Computed properties of AlNi2Cu5 (C2/m)

This crystal was modelled from RhNi2Cu5 (C2/m) by replacing Rh by Al.

The geometry is from r2SCAN (VASP, 500 eV cutoff) under symmetry constraints. Values from the machine-learned potential MACE-MPA-0 follow a separate relaxation.

Computing times, on virtual CPUs of a shared Intel Xeon server
Method | k-points | One run
r2SCAN (VASP) | 11×11×6 | not given
MGGAC (VASP) | 11×11×6 | not given
SCAN (VASP) | 11×11×6 | not given
MACE-MPA-0 | n/a | under 1 s on 1 CPU
PBEsol+DMFT (w2dynamics) | 10×10×10 | 8.8 min on 16 CPUs
One run is the wall time to compute the 8-atom cell from scratch, at fixed geometry with those k-points, plus any analysis of its bands, orbitals and charges, which differs between methods. DMFT's k-points and times are for primitive cells, which can have fewer atoms, and one run covers its bands and all the iterations of its loop.

The properties listed below are for a state with no moment on Ni. Optical values are for the mean permittivity over polarisations, from direct transitions, broadened by 0.1 eV or more, and lack excitons, local fields and phonons. They have a k-mesh of their own (16×16×10), which can leave them a few per cent off. Free electrons have Gaussian fillings of 0.2 eV here, and an assumed damping of 0.1 eV. In tests on known metals, the reflectance of orange or red light was typically 5 points off, but up to 30 in coloured ones such as copper and gold. In tests on known crystals, the index and extinction at 193 nm were typically 0.1 off, and at times 0.6. The density of states is a broadened average over interpolated bands, and can be 20% or more from the value at the Fermi level itself.

The crystal is monoclinic (C2/m). Its primitive cell in extended XYZ format, in Å:
8
Lattice="4.0547 -1.7711 0.0331 4.0547 1.7711 0.0331 -3.141 0 6.334" pbc="T T T"
Ni 1.682 0 4.808
Ni 3.286 0 1.592
Cu -1.571 0 3.167
Cu -0.735 0 5.528
Cu 5.704 0 0.872
Cu 0.861 0 2.418
Cu 4.107 0 3.982
Al 0 0 0

At 0 K, MACE-MPA-0 finds no imaginary vibration in a supercell of 32 atoms.

Property | Method and value
Formation energy (eV/atom) | r2SCAN gives −0.127, MACE-MPA-0 gives −0.138
Volume per atom (Å³) | r2SCAN gives 11.42, MACE-MPA-0 gives 11.83
Reflectance at 589 nm (%) | r2SCAN gives 61.2
Refractive index at 589 nm | r2SCAN gives 2.06
Extinction coefficient at 193 nm | r2SCAN gives 1.91
Bulk modulus (GPa) | MACE-MPA-0 gives 143
Density of states at E_F (states/eV per atom) | r2SCAN gives 0.38

It has no band gap in r2SCAN, and the states at the Fermi level are mainly Ni d and Cu d. Dynamical mean-field theory (PBEsol+DMFT in w2dynamics; U = 8.5 eV and J = 0.93 eV on Ni d) describes the paramagnet at 600 K. Such results depend on U and J. The paramagnet is a Fermi liquid. It has a mass enhancement of 1.2 and no large unscreened d moment.